Relaxed structures from a DFT study of interstitial Mo in SnO2 (P42/mnm)

They can include metastable forms and reference structures, such as a clean host or a free molecule. Learned potentials proposed many of the starting structures, and made any amorphous part.

A periodic cell (MoO48Sn24, charge +5, atomic moments summing to 0.9 μB), relaxed in r2SCAN:
73
Lattice="9.5187 0 0 0 9.5187 0 0 0 9.6027" pbc="T T T"
Sn 0.017 4.788 0.006
Sn 0.021 9.416 0.023
O 1.492 1.339 0.093
O 8.09 3.335 0.077
O 1.51 6.19 0.11
O 8.11 7.941 0.112
O 8.604 0.91 1.553
Sn 2.534 2.323 1.581
Sn 7.085 2.297 1.567
O 5.701 3.742 1.638
O 0.949 3.776 1.587
O 4.008 5.641 1.612
Sn 2.655 7.099 1.58
Sn 6.966 7.054 1.577
O 5.633 8.532 1.606
O 3.886 0.868 1.656
O 8.781 5.633 1.883
O 0.852 8.423 1.854
Sn 9.46 0.339 3.234
O 6.317 1.365 3.233
O 1.288 1.829 3.232
O 8.161 3.107 3.233
O 3.309 3.284 3.233
Mo 0.2 4.112 3.232
Sn 4.813 4.659 3.233
O 1.752 5.977 3.232
O 6.265 6.125 3.233
Sn 0.067 6.994 3.233
O 3.361 8.046 3.231
O 7.949 8.115 3.233
Sn 4.829 9.49 3.233
O 8.781 5.635 4.585
O 0.851 8.424 4.612
O 3.884 0.867 4.81
O 5.701 3.744 4.828
O 8.603 0.912 4.913
Sn 2.534 2.323 4.882
Sn 7.083 2.299 4.899
O 0.947 3.774 4.88
O 4.006 5.642 4.853
Sn 2.653 7.1 4.882
Sn 6.968 7.055 4.888
O 5.633 8.531 4.86
O 1.492 1.341 6.373
O 8.091 3.334 6.39
O 1.511 6.189 6.354
O 8.108 7.942 6.354
Sn 0.02 9.418 6.444
O 6.265 1.39 6.485
O 3.284 3.285 6.466
Sn 4.807 4.655 6.471
Sn 0.018 4.788 6.463
O 6.311 6.061 6.479
O 3.301 8.092 6.479
Sn 4.785 9.511 6.472
O 3.845 0.915 8.034
O 8.649 0.857 8.035
Sn 2.333 2.302 8.034
Sn 7.245 2.357 8.035
O 5.72 3.725 8.033
O 0.916 3.796 8.035
O 3.883 5.643 8.034
O 8.68 5.735 8.035
Sn 2.405 7.058 8.033
Sn 7.176 7.121 8.034
O 0.909 8.472 8.033
O 5.713 8.531 8.034
O 6.265 1.39 9.584
O 3.286 3.284 9.602
Sn 4.809 4.652 9.596
O 6.311 6.059 9.589
O 3.302 8.092 9.587
Sn 4.786 9.512 9.595
